Crystal record: HgBeZn2S4 (R3m)

This crystal was built from MgBeZn2S4 (R3m; itself made from BeZn3S4 by substitution) by replacing Mg by Hg.

Method
Our DFT code relaxed the cell in r2SCAN, with our DFT code's soft PAW datasets, plane waves to 500 eV, Gaussian smearing of 0.02 eV. That geometry also served for the hybrid HSE06 (our DFT code).

Computing times, on virtual CPUs of a shared AMD EPYC server
Method | k-points | One run
r2SCAN (our DFT code) | 8×8×8 | 93 s on 1 CPU
r2SCAN+SOC (our DFT code) | 8×8×8 | 93 s on 2 CPUs
mTASK (VASP) | 8×8×8 | not given
HSE12 (VASP) | 4×4×4 | not given
HSE06 (our DFT code) | 4×4×4 | 1.8 min on 1 CPU
One run is the wall time to compute the 8-atom cell from scratch, at fixed geometry with those k-points, plus any analysis of its bands, orbitals and charges, which differs between methods. Semilocal runs correct the energies, forces and stresses of HSE06 (our DFT code) for a coarse k-mesh, and a single run's time leaves them out.

Spin-orbit coupling is left out of the properties listed below, though the crystal holds Hg. The formation energy's elemental references include the S8 molecule. For the thermal conductivity, force constants were fitted to randomly displaced supercells, with k-meshes of their own, for the phonons' Boltzmann equation with three-phonon, four-phonon and isotope scattering. The crystal is perfect, ordered and at its 0 K volume, and conduction and scattering by electrons are left out. With r2SCAN or PBEsol, half of about 90 measured crystals came within a fifth and nine in ten within a factor of 2, not counting the softest and most anharmonic, for which no value is given. Heat that tunnels between modes is added, by Wigner's formula. Where vibrations are sensitive to thermal motion, as here, PBEsol has typically come out a sixth too low. A random alloy can conduct several times less than an ordered one, and tens of times less if its masses differ widely. A learned potential lacks long-range dipole forces, and is typically 10 to 25% from DFT. The HSE06 k-mesh is coarse, which can put its gap about 0.05 eV off.

Structure
The crystal is trigonal (R3m). Its primitive cell in extended XYZ format, in Å:
8
Lattice="1.892 3.277 0 -1.892 3.277 0 0 -2.1846 12.6821" pbc="T T T"
Be 0 4.369 2.997
Hg 0 2.185 6.099
S 0 4.369 10.476
S 0 0 7.362
S 0 2.185 3.605
S 0 4.369 0.919
Zn 0 0 0.101
Zn 0 0 9.658

Properties
Band gap (eV): r2SCAN gives 1.42, HSE06 gives 2.03
Formation energy (eV/atom): r2SCAN gives −0.789
Volume per atom (Å³): r2SCAN gives 19.66
Mean lattice thermal conductivity at 300 K (W/(m K)): r2SCAN gives 2.64

In r2SCAN the gap is direct; the valence edge is mainly S p; the conduction edge is mainly Hg s, S s and Zn s. With a new fit of force constants to other supercells, with denser k-meshes, and a denser mesh of phonons, r2SCAN gives a mean lattice thermal conductivity at 300 K of 2.87 W/(m K).

Stability
At 0 K, r2SCAN finds no imaginary vibration at the zone centre.